Relaxed structures: MgPt2Ga

In MgPt2Ga, one Pt atom in 16 was replaced by Ni or Ag. All runs used one cell of 32 atoms, in which the atoms and the lattice relaxed.

MgPt2Ga (P4/mmm), relaxed in r2SCAN:
{"group": "P4/mmm", "cell": {"a": 4.062, "c": 3.619}, "sites": [["Ga", "1c", 0.5, 0.5, 0], ["Mg", "1a", 0, 0, 0], ["Pt", "2e", 0, 0.5, 0.5]]}

MgPt2Ga (P4/mmm), relaxed in HSE06:
{"group": "P4/mmm", "cell": {"a": 4.061, "c": 3.62}, "sites": [["Ga", "1c", 0.5, 0.5, 0], ["Mg", "1a", 0, 0, 0], ["Pt", "2e", 0, 0.5, 0.5]]}

MgPt2Ga (P4/mmm), relaxed in HSEsol:
{"group": "P4/mmm", "cell": {"a": 4.028, "c": 3.591}, "sites": [["Ga", "1c", 0.5, 0.5, 0], ["Mg", "1a", 0, 0, 0], ["Pt", "2e", 0, 0.5, 0.5]]}

Ni substituting for Pt in MgPt2Ga (P4/mmm), 1 in 16, relaxed in r2SCAN:
{"group": "Immm", "cell": {"a": 8.095, "b": 8.108, "c": 14.44}, "sites": [["Ga", "8m", 0.2463, 0.5, 0.1235], ["Ga", "8m", 0.25, 0, 0.1248], ["Mg", "8l", 0, 0.2497, 0.3754], ["Mg", "8l", 0, 0.2514, 0.1245], ["Ni", "2d", 0, 0.5, 0], ["Pt", "2a", 0, 0, 0], ["Pt", "2b", 0, 0.5, 0.5], ["Pt", "2c", 0, 0, 0.5], ["Pt", "4i", 0, 0, 0.2505], ["Pt", "4j", 0, 0.5, 0.2491], ["Pt", "8k", 0.25, 0.25, 0.25], ["Pt", "8n", 0.2461, 0.2549, 0]]}

Ni substituting for Pt in MgPt2Ga (P4/mmm), 1 in 16, relaxed in PBEsol:
{"group": "Immm", "cell": {"a": 8.057, "b": 8.067, "c": 14.443}, "sites": [["Ga", "8m", 0.2464, 0.5, 0.1235], ["Ga", "8m", 0.2498, 0, 0.1248], ["Mg", "8l", 0, 0.2495, 0.3753], ["Mg", "8l", 0, 0.2518, 0.1243], ["Ni", "2d", 0, 0.5, 0], ["Pt", "2a", 0, 0, 0], ["Pt", "2b", 0, 0.5, 0.5], ["Pt", "2c", 0, 0, 0.5], ["Pt", "4i", 0, 0, 0.2503], ["Pt", "4j", 0, 0.5, 0.2494], ["Pt", "8k", 0.25, 0.25, 0.25], ["Pt", "8n", 0.2465, 0.2545, 0]]}

Ni substituting for Pt in MgPt2Ga (P4/mmm), 1 in 16, relaxed in HSE06:
{"group": "Immm", "cell": {"a": 8.1, "b": 8.103, "c": 14.443}, "sites": [["Ga", "8l", 0, 0.2474, 0.1239], ["Ga", "8l", 0, 0.2501, 0.3754], ["Mg", "8m", 0.2482, 0, 0.1242], ["Mg", "8m", 0.2497, 0.5, 0.1248], ["Ni", "2a", 0, 0, 0], ["Pt", "2b", 0, 0.5, 0.5], ["Pt", "2c", 0, 0, 0.5], ["Pt", "2d", 0, 0.5, 0], ["Pt", "4i", 0, 0, 0.2492], ["Pt", "4j", 0, 0.5, 0.2499], ["Pt", "8k", 0.25, 0.25, 0.25], ["Pt", "8n", 0.2451, 0.2466, 0]]}

Ni substituting for Pt in MgPt2Ga (P4/mmm), 1 in 16, relaxed in HSEsol:
{"group": "Immm", "cell": {"a": 8.03, "b": 8.038, "c": 14.332}, "sites": [["Ga", "8l", 0, 0.2472, 0.1238], ["Ga", "8l", 0, 0.2502, 0.3754], ["Mg", "8m", 0.2479, 0, 0.1241], ["Mg", "8m", 0.2496, 0.5, 0.1248], ["Ni", "2a", 0, 0, 0], ["Pt", "2b", 0, 0.5, 0.5], ["Pt", "2c", 0, 0, 0.5], ["Pt", "2d", 0, 0.5, 0], ["Pt", "4i", 0, 0, 0.2494], ["Pt", "4j", 0, 0.5, 0.25], ["Pt", "8k", 0.25, 0.25, 0.25], ["Pt", "8n", 0.2453, 0.2467, 0]]}

Ag substituting for Pt in MgPt2Ga (P4/mmm), 1 in 16, relaxed in r2SCAN:
{"group": "Immm", "cell": {"a": 8.129, "b": 8.162, "c": 14.516}, "sites": [["Ag", "2a", 0, 0, 0], ["Ga", "8l", 0, 0.2489, 0.376], ["Ga", "8l", 0, 0.2559, 0.1284], ["Mg", "8m", 0.2467, 0.5, 0.3736], ["Mg", "8m", 0.2481, 0, 0.3752], ["Pt", "2b", 0, 0.5, 0.5], ["Pt", "2c", 0, 0, 0.5], ["Pt", "2d", 0, 0.5, 0], ["Pt", "4i", 0, 0, 0.2481], ["Pt", "4j", 0, 0.5, 0.2496], ["Pt", "8k", 0.25, 0.25, 0.25], ["Pt", "8n", 0.2478, 0.2493, 0]]}

Ag substituting for Pt in MgPt2Ga (P4/mmm), 1 in 16, relaxed in PBEsol:
{"group": "Immm", "cell": {"a": 8.081, "b": 8.113, "c": 14.538}, "sites": [["Ag", "2b", 0, 0.5, 0.5], ["Ga", "8l", 0, 0.2444, 0.3718], ["Ga", "8l", 0, 0.2508, 0.1242], ["Mg", "8m", 0.2474, 0, 0.1263], ["Mg", "8m", 0.2484, 0.5, 0.1249], ["Pt", "2a", 0, 0, 0], ["Pt", "2c", 0, 0, 0.5], ["Pt", "2d", 0, 0.5, 0], ["Pt", "4i", 0, 0, 0.2501], ["Pt", "4j", 0, 0.5, 0.2514], ["Pt", "8k", 0.25, 0.25, 0.25], ["Pt", "8n", 0.248, 0.2506, 0.5]]}

Ag substituting for Pt in MgPt2Ga (P4/mmm), 1 in 16, relaxed in HSE06:
{"group": "Immm", "cell": {"a": 8.121, "b": 8.162, "c": 14.538}, "sites": [["Ag", "2a", 0, 0, 0], ["Ga", "8l", 0, 0.2491, 0.376], ["Ga", "8l", 0, 0.2565, 0.1289], ["Mg", "8m", 0.2469, 0.5, 0.3735], ["Mg", "8m", 0.2482, 0, 0.3752], ["Pt", "2b", 0, 0.5, 0.5], ["Pt", "2c", 0, 0, 0.5], ["Pt", "2d", 0, 0.5, 0], ["Pt", "4i", 0, 0, 0.2486], ["Pt", "4j", 0, 0.5, 0.25], ["Pt", "8k", 0.25, 0.25, 0.25], ["Pt", "8n", 0.248, 0.2496, 0]]}

Ag substituting for Pt in MgPt2Ga (P4/mmm), 1 in 16, relaxed in HSEsol:
{"group": "Immm", "cell": {"a": 8.049, "b": 8.09, "c": 14.437}, "sites": [["Ag", "2a", 0, 0, 0], ["Ga", "8l", 0, 0.2492, 0.3759], ["Ga", "8l", 0, 0.2562, 0.1286], ["Mg", "8m", 0.2472, 0.5, 0.3736], ["Mg", "8m", 0.2483, 0, 0.3751], ["Pt", "2b", 0, 0.5, 0.5], ["Pt", "2c", 0, 0, 0.5], ["Pt", "2d", 0, 0.5, 0], ["Pt", "4i", 0, 0, 0.2487], ["Pt", "4j", 0, 0.5, 0.25], ["Pt", "8k", 0.25, 0.25, 0.25], ["Pt", "8n", 0.2481, 0.2495, 0]]}
